VMoCoNi3 (C2)

VMoCoNi3 was derived from VMoNi4 (C2/m; itself made from VNi2 by substitution) by replacing 25% of the Ni by Co in an ordered pattern.

Method
The geometry is from PBE (VASP, 500 eV cutoff) under symmetry constraints. Values from the machine-learned potential PET-OMat-S follow a separate relaxation.

Computing times, on virtual CPUs of a shared server
Method | k-points | One run
PBE (VASP) | 10×10×9 | 96 s on 4 CPUs
PET-OMat-S | n/a | under 1 s on 1 CPU
One run is the wall time to compute the 6-atom cell from scratch, at fixed geometry with those k-points, plus any analysis of its bands, orbitals and charges, which differs between methods.

The density of states is a broadened average over interpolated bands, and can be 20% or more from the value at the Fermi level itself. The properties listed below are for a state with no moment on Co or Ni.

Structure
Monoclinic, C2 (No. 5), with a = 4.438 Å, b = 7.676 Å, c = 4.422 Å, β = 109.2°
V 2a (0, 0.001, 0)
Co 2a (0, 0.332, 0)
Ni 2a (0, 0.672, 0), 2b (0, 0.831, 1/2), 2b (0, 0.167, 1/2)
Mo 2b (0, 0.497, 1/2)

Properties
Method | Formation energy (eV/atom) | Volume per atom (Å³) | Bulk modulus (GPa) | Density of states within 0.4 eV of E_F (states/eV per atom)
PBE | −0.128 | 11.85 | n/a | 0.99
PET-OMat-S | −0.119 | 11.81 | 214 | n/a

It has no band gap in PBE.

Stability
At 0 K, PET-OMat-S finds no imaginary vibration in a supercell of 48 atoms. Its PBE energy of mixing from VMoNi4 and VMoCo4 in the C2/m structure is +6 meV/atom.